Crystal record: TiMoSeS (P3m1)

The starting structure is that of VSe (P6_3/mmc), with V replaced by equal parts of Ti and Mo and half of the Se replaced by S in one ordered arrangement.

How was it computed?
Structure relaxed by PBEsol in the program Quantum ESPRESSO. Relaxed separately: the machine-learned potential PET-OMAD-S and r2SCAN (VASP).

Computing times, on virtual CPUs of a shared server
Method | k-points | One run
PBEsol (Quantum ESPRESSO) | 12×12×5 | 87 s on 4 CPUs
r2SCAN (VASP) | 12×12×5 | not given
PET-OMAD-S | n/a | under 1 s on 1 CPU
One run is the wall time to compute the 4-atom cell from scratch, at fixed geometry with those k-points, plus any analysis of its bands, orbitals and charges, which differs between methods.

A machine-learned potential finds that this structure, once disturbed, distorts and gains at least 15 meV per atom. The density of states is a broadened average over interpolated bands, and can be 20% or more from the value at the Fermi level itself. The formation energy's elemental references include the S8 molecule.

Where are the atoms?
{"space_group": "P3m1 (No. 156)", "abc_angstrom": [3.256, 3.256, 6.594], "angles": [90, 90, 120], "sites": [["S", "1c", 0.6667, 0.3333, 0.7469], ["Ti", "1a", 0, 0, 0.5167], ["Se", "1b", 0.3333, 0.6667, 0.2544], ["Mo", "1a", 0, 0, 0.982]]}

What is known of its stability?
At 0 K, local-orbital PBE in the program CP2K finds no imaginary vibration at the zone centre, though PET-OMAD-S finds it unstable, with imaginary vibration in a supercell of 16 atoms (down to 70i cm⁻¹).

What does the calculation predict?
Property | Method and value
Formation energy (eV/atom) | PBEsol gives −0.842, PET-OMAD-S gives −0.865, r2SCAN gives −0.788
Volume per atom (Å³) | PBEsol gives 15.13, PET-OMAD-S gives 15.00, r2SCAN gives 15.71
Bulk modulus (GPa) | PET-OMAD-S gives 161
Density of states within 0.4 eV of E_F (states/eV per atom) | PBEsol gives 0.70, r2SCAN gives 0.72

It has no band gap in PBEsol, and the states at the Fermi level are mainly Mo d and Ti d. The tight-binding model GFN1-xTB has no result, as its cell changes shape by over a third as it relaxes.